Ta2Ru3VN6 (P-6m2)

Ta2Ru3VN6 was built from Ta2Nb3VN6 (P-6m2; itself made from NbN by substitution) by replacing Nb by Ru.

How was it computed?
Our DFT code relaxed the cell in r2SCAN, with our DFT code's soft PAW datasets, plane waves to 500 eV, Gaussian smearing of 0.1 eV. That geometry also served for the hybrid HSE06 (our DFT code). A copy was also relaxed with PBEsol (our DFT code) and the machine-learned potential PET-OMat-S.

Computing times, on virtual CPUs of a shared AMD EPYC server
Method | k-points | One run
r2SCAN (our DFT code) | 14×14×2 | 92 s on 1 CPU
PBEsol (our DFT code) | 14×14×2 | 48 s on 1 CPU
LAK (VASP) | 14×14×2 | not given
HSE06 (our DFT code) | 13×13×2 | 34 s on 8 CPUs
HISS (our DFT code) | 13×13×2 | 41 s on 8 CPUs
PET-OMat-S | n/a | under 1 s on 1 CPU
PBEsol+DMFT (w2dynamics) | 16×16×2 | not given
One run is the wall time to compute the 12-atom cell from scratch, at fixed geometry with those k-points, plus any analysis of its bands, orbitals and charges, which differs between methods. DMFT's k-points and times are for primitive cells, which can have fewer atoms, and one run covers its bands and all the iterations of its loop.

A machine-learned potential finds that this structure, once disturbed, distorts and gains at least 301 meV per atom. HSE06 tends to make a metal's bands too wide and its moments too large, so a GGA is often nearer to measurement. The density of states is a broadened average over interpolated bands, and can be 20% or more from the value at the Fermi level itself.

Where are the atoms?
data_Ta2Ru3VN6
_symmetry_space_group_name_H-M 'P-6m2'
_symmetry_Int_Tables_number 187
_cell_length_a 2.971
_cell_length_b 2.971
_cell_length_c 16.18
_cell_angle_alpha 90
_cell_angle_beta 90
_cell_angle_gamma 120
loop_
_atom_site_label
_atom_site_fract_x
_atom_site_fract_y
_atom_site_fract_z
N1 0 0 0.0765
N2 0 0 0.2382
N3 0 0 0.4155
V1 0.6667 0.3333 0
Ru1 0.6667 0.3333 0.3519
Ru2 0.3333 0.6667 0.5
Ta1 0.3333 0.6667 0.1651

What does the calculation predict?
Method | Formation energy (eV/atom) | Volume per atom (Å³) | Density of states within 0.4 eV of E_F (states/eV per atom) | Highest phonon at Γ (cm⁻¹)
r2SCAN | −0.093 | 10.31 | 0.73 | n/a
HSE06 | n/a | n/a | 0.51 | n/a
PBEsol | −0.124 | 10.05 | 0.79 | 640
PET-OMat-S | −0.063 | 10.42 | n/a | 638

It has no band gap in r2SCAN. It has none in HSE06 or HISS either. Dynamical mean-field theory (PBEsol+DMFT in w2dynamics; U = 4.8 eV and J = 0.62 eV on Ru d; U = 5.8 eV and J = 0.64 eV on V d; a static U of 6 eV on N p) describes the paramagnet at 600 K. Such results depend on U and J, and some true Mott insulators stay metals. The paramagnet is a Fermi liquid. It has a mass enhancement of 1.2 and no large unscreened d moment.

What is known of its stability?
At 0 K, PBEsol finds it unstable, with imaginary vibration at the zone centre (down to 199i cm⁻¹).